Relaxed structures: Zn2SeTe

One point defect at a time was put into Zn2SeTe: Zn vacancy (next to 4 Se); Te vacancy (site 2 of 2). The perfect cell has 32 atoms. Its lattice was held, and the atoms relaxed.

Zn2SeTe (P3m1), relaxed in PBE (GPAW):
{"group": "P3m1", "cell": {"a": 4.202, "c": 13.788}, "sites": [["Se", "1b", "1/3", "2/3", 0.8193], ["Se", "1c", "2/3", "1/3", 0.0551], ["Te", "1b", "1/3", "2/3", 0.3067], ["Te", "1c", "2/3", "1/3", 0.5705], ["Zn", "1b", "1/3", "2/3", 0.4992], ["Zn", "1b", "1/3", "2/3", 0.9999], ["Zn", "1c", "2/3", "1/3", 0.2351], ["Zn", "1c", "2/3", "1/3", 0.7642]]}

A neutral Zn vacancy (next to 4 Se) in Zn2SeTe (P3m1), 32-atom cell, relaxed in PBE (GPAW):
{"group": "P3m1", "cell": {"a": 8.404, "c": 13.788}, "sites": [["Se", "1a", 0, 0, 0.1707], ["Se", "1c", "2/3", "1/3", 0.9487], ["Se", "3d", 0.0021, 0.5011, 0.1803], ["Se", "3d", 0.166, 0.332, 0.9472], ["Te", "1a", 0, 0, 0.6965], ["Te", "1c", "2/3", "1/3", 0.4258], ["Te", "3d", 0.1661, 0.3323, 0.4288], ["Te", "3d", 0.5006, 0.0013, 0.693], ["Zn", "1a", 0, 0, 0.5049], ["Zn", "1c", "2/3", "1/3", 0.2263], ["Zn", "1c", "2/3", "1/3", 0.7727], ["Zn", "3d", 0.0122, 0.5061, 0.9972], ["Zn", "3d", 0.1598, 0.3196, 0.2297], ["Zn", "3d", 0.1693, 0.3386, 0.7743], ["Zn", "3d", 0.5006, 0.0011, 0.501]]}

A neutral Te vacancy (site 2 of 2) in Zn2SeTe (P3m1), 32-atom cell, relaxed in PBE (GPAW):
31
Lattice="8.4045 0 0 -4.2022 7.2785 0 0 0 13.7883" pbc="T T T"
Zn 4.12 2.449 0
Zn 0.036 2.49 0.069
Se 4.18 2.435 2.506
Se -2.099 6.076 2.47
Se 2.113 6.068 2.497
Se -0.016 2.425 2.568
Zn 0.001 4.885 3.233
Zn 4.22 4.863 3.242
Zn 2.11 1.194 3.276
Zn 6.263 1.204 3.255
Te 4.248 4.846 5.929
Te 0.057 4.945 5.924
Te 2.199 1.069 5.972
Te 6.254 1.196 5.955
Zn 0.069 2.424 6.272
Zn 4.187 2.468 6.988
Zn 2.205 6.065 6.991
Zn -2.092 5.913 7.135
Te 4.044 2.425 9.612
Te 2.218 6.005 9.61
Te -1.804 6.012 9.702
Zn 0.113 4.297 10.442
Zn 4.436 4.874 10.526
Zn 1.451 2.235 10.629
Zn 5.862 0.974 10.726
Se 2.036 1.264 12.988
Se -0.012 4.858 13.022
Se 4.198 4.867 13.028
Se 6.268 1.235 13.103
Zn -2.106 6.089 13.741
Zn 2.074 6.047 13.779
